Relaxed structures: BaAl2SnO6

In BaAl2SnO6, every Sn atom was replaced by Ti or Zr. Each began in the structure of BaAl2SnO6, and the atoms and the lattice relaxed within its symmetry.

BaAl2SnO6 (P4/mmm), unstable to distortion according to a learned potential, relaxed in vdW-DF-C09 (SIESTA):
{"group": "P4/mmm", "cell": {"a": 3.827, "c": 7.45}, "sites": [["Al", "2g", 0, 0, 0.2433], ["Ba", "1d", 0.5, 0.5, 0.5], ["O", "1a", 0, 0, 0], ["O", "1b", 0, 0, 0.5], ["O", "4i", 0, 0.5, 0.2216], ["Sn", "1c", 0.5, 0.5, 0]]}

BaAl2TiO6 (P4/mmm), unstable to distortion according to a learned potential, relaxed in vdW-DF-C09 (SIESTA):
{"group": "P4/mmm", "cell": {"a": 3.738, "c": 7.412}, "sites": [["Al", "2g", 0, 0, 0.2411], ["Ba", "1d", 0.5, 0.5, 0.5], ["O", "1a", 0, 0, 0], ["O", "1b", 0, 0, 0.5], ["O", "4i", 0, 0.5, 0.2099], ["Ti", "1c", 0.5, 0.5, 0]]}

BaAl2ZrO6 (P4/mmm), unstable to distortion according to a learned potential, relaxed in vdW-DF-C09 (SIESTA):
{"group": "P4/mmm", "cell": {"a": 3.755, "c": 7.481}, "sites": [["Al", "2g", 0, 0, 0.2432], ["Ba", "1d", 0.5, 0.5, 0.5], ["O", "1a", 0, 0, 0], ["O", "1b", 0, 0, 0.5], ["O", "4i", 0, 0.5, 0.2129], ["Zr", "1c", 0.5, 0.5, 0]]}
